KMgSbBr4Cl2 (C2)

This crystal was derived from KMgSbCl6 (P312) by replacing 66.7% of the Cl by Br in an ordered pattern.

Structure relaxed by HSE06 in our DFT code. Relaxed separately: r2SCAN (our DFT code) and the machine-learned potential PET-OMat-S.

Computing times, on virtual CPUs of a shared AMD EPYC server
Method | k-points | One run
HSE06 (our DFT code) | 3×3×3 | 2.3 min on 1 CPU
r2SCAN (our DFT code) | 4×4×4 | 1.8 min on 1 CPU
SCAN (VASP) | 4×4×4 | not given
OFR2 (VASP) | 4×4×4 | not given
ωB97X (VASP) | 3×3×3 | not given
PET-OMat-S | n/a | under 1 s on 1 CPU
One run is the wall time to compute the 9-atom cell from scratch, at fixed geometry with those k-points, plus any analysis of its bands, orbitals and charges, which differs between methods. Semilocal runs correct the energies, forces and stresses of HSE06 (our DFT code) and ωB97X (VASP) for a coarse k-mesh, and a single run's time leaves them out.

Spin-orbit coupling is left out of the properties listed below, though the crystal holds Sb. The formation energy's elemental references include the Br2 molecule.

{"space_group": "C2 (No. 5)", "abc_angstrom": [6.919, 12.212, 7.209], "angles": [90, 93.27, 90], "sites": [["Mg", "2b", 0, 0.6657, 0.5], ["Br", "4c", 0.1241, 0.502, 0.2824], ["Br", "4c", 0.1602, 0.8103, 0.2713], ["Cl", "4c", 0.1908, 0.1788, 0.3065], ["K", "2a", 0, 0.0211, 0], ["Sb", "2b", 0, 0.3309, 0.5]]}

Property | HSE06 | r2SCAN | PET-OMat-S
Band gap (eV) | 3.89 | 3.39 | n/a
Formation energy (eV/atom) | −1.394 | −1.517 | −1.432
Volume per atom (Å³) | 33.79 | 33.00 | 34.50
Bulk modulus (GPa) | 14 | 16 | 13
Shear modulus (GPa) | 6 | 6 | 5
Debye temperature from elasticity (K) | 137 | 144 | 135

ωB97X typically makes a semiconductor's gap 4.2 eV too wide. The hybrid ωB97X in the program VASP disagrees on the band gap, giving 8.15 eV. Local-orbital PBEsol+D3(BJ) in the program SIESTA disagrees on the volume per atom, giving 29.26 Å³.

At 0 K, PBEsol in our DFT code finds no imaginary vibration at the zone centre, though local-orbital PBEsol+D3(BJ) in the program SIESTA finds it unstable, with imaginary vibration at the zone centre (down to 33i cm⁻¹).